Relaxed structures: HgZnSeTe

In HgZnSeTe, every Hg atom was replaced by Be or Pb. Each began in the structure of HgZnSeTe, and the atoms and the lattice relaxed within its symmetry.

HgZnSeTe (R3m), relaxed in BEEF-vdW (VASP):
{"group": "R3m", "cell": {"a": 4.446, "c": 43.487}, "sites": [["Hg", "3a", 0, 0, 0.0007], ["Hg", "3a", 0, 0, 0.7526], ["Se", "3a", 0, 0, 0.4413], ["Se", "3a", 0, 0, 0.69], ["Te", "3a", 0, 0, 0.1854], ["Te", "3a", 0, 0, 0.9342], ["Zn", "3a", 0, 0, 0.2473], ["Zn", "3a", 0, 0, 0.4985]]}

HgZnSeTe (R3m), relaxed in r2SCAN+rVV10 (our DFT code):
{"group": "R3m", "cell": {"a": 4.322, "c": 42.267}, "sites": [["Hg", "3a", 0, 0, 0.2475], ["Hg", "3a", 0, 0, 0.9991], ["Se", "3a", 0, 0, 0.31], ["Se", "3a", 0, 0, 0.5592], ["Te", "3a", 0, 0, 0.0654], ["Te", "3a", 0, 0, 0.8147], ["Zn", "3a", 0, 0, 0.5017], ["Zn", "3a", 0, 0, 0.7525]]}

HgZnSeTe (R3m), relaxed in B3LYP+SOC (our DFT code):
{"group": "R3m", "cell": {"a": 4.431, "c": 43.282}, "sites": [["Hg", "3a", 0, 0, 0.0013], ["Hg", "3a", 0, 0, 0.7523], ["Se", "3a", 0, 0, 0.4404], ["Se", "3a", 0, 0, 0.6898], ["Te", "3a", 0, 0, 0.1854], ["Te", "3a", 0, 0, 0.9351], ["Zn", "3a", 0, 0, 0.2477], ["Zn", "3a", 0, 0, 0.498]]}

HgZnSeTe (R3m), relaxed in PBEsol+D3(BJ) (SIESTA):
{"group": "R3m", "cell": {"a": 4.32, "c": 42.186}, "sites": [["Hg", "3a", 0, 0, 0.2473], ["Hg", "3a", 0, 0, 0.9989], ["Se", "3a", 0, 0, 0.3101], ["Se", "3a", 0, 0, 0.5596], ["Te", "3a", 0, 0, 0.0652], ["Te", "3a", 0, 0, 0.8148], ["Zn", "3a", 0, 0, 0.5016], ["Zn", "3a", 0, 0, 0.7525]]}

BeZnSeTe (R3m), relaxed in r2SCAN (our DFT code):
{"group": "R3m", "cell": {"a": 4.007, "c": 39.474}, "sites": [["Be", "3a", 0, 0, 0.2531], ["Be", "3a", 0, 0, 0.9926], ["Se", "3a", 0, 0, 0.3095], ["Se", "3a", 0, 0, 0.57], ["Te", "3a", 0, 0, 0.0541], ["Te", "3a", 0, 0, 0.8141], ["Zn", "3a", 0, 0, 0.5084], ["Zn", "3a", 0, 0, 0.7483]]}

BeZnSeTe (R3m), relaxed in PBEsol (our DFT code):
{"group": "R3m", "cell": {"a": 3.974, "c": 39.214}, "sites": [["Be", "3a", 0, 0, 0.0077], ["Be", "3a", 0, 0, 0.747], ["Se", "3a", 0, 0, 0.4297], ["Se", "3a", 0, 0, 0.6904], ["Te", "3a", 0, 0, 0.186], ["Te", "3a", 0, 0, 0.9461], ["Zn", "3a", 0, 0, 0.2517], ["Zn", "3a", 0, 0, 0.4914]]}

BeZnSeTe (R3m), relaxed in r2SCAN+rVV10 (our DFT code):
{"group": "R3m", "cell": {"a": 3.988, "c": 39.342}, "sites": [["Be", "3a", 0, 0, 0.253], ["Be", "3a", 0, 0, 0.9925], ["Se", "3a", 0, 0, 0.3095], ["Se", "3a", 0, 0, 0.57], ["Te", "3a", 0, 0, 0.0541], ["Te", "3a", 0, 0, 0.814], ["Zn", "3a", 0, 0, 0.5084], ["Zn", "3a", 0, 0, 0.7484]]}

BeZnSeTe (R3m), relaxed in HSE06 (our DFT code):
{"group": "R3m", "cell": {"a": 4.004, "c": 39.606}, "sites": [["Be", "3a", 0, 0, 0.0077], ["Be", "3a", 0, 0, 0.7465], ["Se", "3a", 0, 0, 0.4295], ["Se", "3a", 0, 0, 0.6905], ["Te", "3a", 0, 0, 0.186], ["Te", "3a", 0, 0, 0.9465], ["Zn", "3a", 0, 0, 0.2519], ["Zn", "3a", 0, 0, 0.4913]]}

BeZnSeTe (R3m), relaxed in B3LYP+SOC (our DFT code):
{"group": "R3m", "cell": {"a": 4.067, "c": 40.065}, "sites": [["Be", "3a", 0, 0, 0.2537], ["Be", "3a", 0, 0, 0.9927], ["Se", "3a", 0, 0, 0.3094], ["Se", "3a", 0, 0, 0.5703], ["Te", "3a", 0, 0, 0.0536], ["Te", "3a", 0, 0, 0.814], ["Zn", "3a", 0, 0, 0.5084], ["Zn", "3a", 0, 0, 0.7478]]}

PbZnSeTe (R3m), unstable to distortion according to a learned potential, relaxed in r2SCAN (our DFT code):
{"group": "R3m", "cell": {"a": 4.344, "c": 49.162}, "sites": [["Pb", "3a", 0, 0, 0.7562], ["Pb", "3a", 0, 0, 0.9953], ["Se", "3a", 0, 0, 0.4518], ["Se", "3a", 0, 0, 0.6913], ["Te", "3a", 0, 0, 0.186], ["Te", "3a", 0, 0, 0.925], ["Zn", "3a", 0, 0, 0.2412], ["Zn", "3a", 0, 0, 0.5033]]}

PbZnSeTe (R3m), unstable to distortion according to a learned potential, relaxed in PBEsol (our DFT code):
{"group": "R3m", "cell": {"a": 4.314, "c": 48.444}, "sites": [["Pb", "3a", 0, 0, 0.0049], ["Pb", "3a", 0, 0, 0.2444], ["Se", "3a", 0, 0, 0.3085], ["Se", "3a", 0, 0, 0.5484], ["Te", "3a", 0, 0, 0.0745], ["Te", "3a", 0, 0, 0.8138], ["Zn", "3a", 0, 0, 0.4968], ["Zn", "3a", 0, 0, 0.7586]]}

PbZnSeTe (R3m), unstable to distortion according to a learned potential, relaxed in BEEF-vdW (VASP):
{"group": "R3m", "cell": {"a": 4.443, "c": 49.723}, "sites": [["Pb", "3a", 0, 0, 0.756], ["Pb", "3a", 0, 0, 0.9955], ["Se", "3a", 0, 0, 0.4511], ["Se", "3a", 0, 0, 0.6911], ["Te", "3a", 0, 0, 0.186], ["Te", "3a", 0, 0, 0.9255], ["Zn", "3a", 0, 0, 0.2416], ["Zn", "3a", 0, 0, 0.5032]]}

PbZnSeTe (R3m), unstable to distortion according to a learned potential, relaxed in r2SCAN+rVV10 (our DFT code):
{"group": "R3m", "cell": {"a": 4.31, "c": 48.906}, "sites": [["Pb", "3a", 0, 0, 0.7559], ["Pb", "3a", 0, 0, 0.995], ["Se", "3a", 0, 0, 0.4519], ["Se", "3a", 0, 0, 0.6915], ["Te", "3a", 0, 0, 0.1861], ["Te", "3a", 0, 0, 0.9252], ["Zn", "3a", 0, 0, 0.2411], ["Zn", "3a", 0, 0, 0.5032]]}

PbZnSeTe (R3m), unstable to distortion according to a learned potential, relaxed in HSE06 (our DFT code):
{"group": "R3m", "cell": {"a": 4.376, "c": 49.079}, "sites": [["Pb", "3a", 0, 0, 0.7562], ["Pb", "3a", 0, 0, 0.9956], ["Se", "3a", 0, 0, 0.4511], ["Se", "3a", 0, 0, 0.6911], ["Te", "3a", 0, 0, 0.1859], ["Te", "3a", 0, 0, 0.9253], ["Zn", "3a", 0, 0, 0.2415], ["Zn", "3a", 0, 0, 0.5032]]}

PbZnSeTe (R3m), unstable to distortion according to a learned potential, relaxed in B3LYP+SOC (our DFT code):
{"group": "R3m", "cell": {"a": 4.45, "c": 50.014}, "sites": [["Pb", "3a", 0, 0, 0.7565], ["Pb", "3a", 0, 0, 0.9961], ["Se", "3a", 0, 0, 0.4508], ["Se", "3a", 0, 0, 0.6909], ["Te", "3a", 0, 0, 0.1856], ["Te", "3a", 0, 0, 0.9252], ["Zn", "3a", 0, 0, 0.2417], ["Zn", "3a", 0, 0, 0.5032]]}

PbZnSeTe (R3m), unstable to distortion according to a learned potential, relaxed in PBEsol+D3(BJ) (SIESTA):
{"group": "R3m", "cell": {"a": 4.324, "c": 48.584}, "sites": [["Pb", "3a", 0, 0, 0.7554], ["Pb", "3a", 0, 0, 0.9946], ["Se", "3a", 0, 0, 0.4517], ["Se", "3a", 0, 0, 0.6916], ["Te", "3a", 0, 0, 0.1863], ["Te", "3a", 0, 0, 0.9258], ["Zn", "3a", 0, 0, 0.2412], ["Zn", "3a", 0, 0, 0.5034]]}

PbZnSeTe (R3m), held on the lattice of HgZnSeTe, relaxed in r2SCAN (our DFT code):
{"group": "R3m", "cell": {"a": 4.348, "c": 42.505}, "sites": [["Pb", "3a", 0, 0, 0.0051], ["Pb", "3a", 0, 0, 0.2444], ["Se", "3a", 0, 0, 0.3102], ["Se", "3a", 0, 0, 0.5498], ["Te", "3a", 0, 0, 0.0759], ["Te", "3a", 0, 0, 0.815], ["Zn", "3a", 0, 0, 0.4942], ["Zn", "3a", 0, 0, 0.7552]]}

PbZnSeTe (R3m), held on the lattice of HgZnSeTe, relaxed in PBEsol (our DFT code):
{"group": "R3m", "cell": {"a": 4.316, "c": 42.147}, "sites": [["Pb", "3a", 0, 0, 0.0056], ["Pb", "3a", 0, 0, 0.2445], ["Se", "3a", 0, 0, 0.3103], ["Se", "3a", 0, 0, 0.5496], ["Te", "3a", 0, 0, 0.0764], ["Te", "3a", 0, 0, 0.815], ["Zn", "3a", 0, 0, 0.4937], ["Zn", "3a", 0, 0, 0.7549]]}

PbZnSeTe (R3m), held on the lattice of HgZnSeTe, relaxed in r2SCAN+rVV10 (our DFT code):
{"group": "R3m", "cell": {"a": 4.322, "c": 42.267}, "sites": [["Pb", "3a", 0, 0, 0.0055], ["Pb", "3a", 0, 0, 0.2445], ["Se", "3a", 0, 0, 0.3103], ["Se", "3a", 0, 0, 0.5496], ["Te", "3a", 0, 0, 0.0762], ["Te", "3a", 0, 0, 0.815], ["Zn", "3a", 0, 0, 0.4938], ["Zn", "3a", 0, 0, 0.7551]]}

PbZnSeTe (R3m), held on the lattice of HgZnSeTe, relaxed in HSE06 (our DFT code):
{"group": "R3m", "cell": {"a": 4.357, "c": 42.591}, "sites": [["Pb", "3a", 0, 0, 0.7556], ["Pb", "3a", 0, 0, 0.9952], ["Se", "3a", 0, 0, 0.4498], ["Se", "3a", 0, 0, 0.6897], ["Te", "3a", 0, 0, 0.1849], ["Te", "3a", 0, 0, 0.9244], ["Zn", "3a", 0, 0, 0.2448], ["Zn", "3a", 0, 0, 0.5057]]}

PbZnSeTe (R3m), held on the lattice of HgZnSeTe, relaxed in B3LYP+SOC (our DFT code):
{"group": "R3m", "cell": {"a": 4.431, "c": 43.28}, "sites": [["Pb", "3a", 0, 0, 0.0041], ["Pb", "3a", 0, 0, 0.2444], ["Se", "3a", 0, 0, 0.3101], ["Se", "3a", 0, 0, 0.5509], ["Te", "3a", 0, 0, 0.0747], ["Te", "3a", 0, 0, 0.8151], ["Zn", "3a", 0, 0, 0.4952], ["Zn", "3a", 0, 0, 0.7554]]}
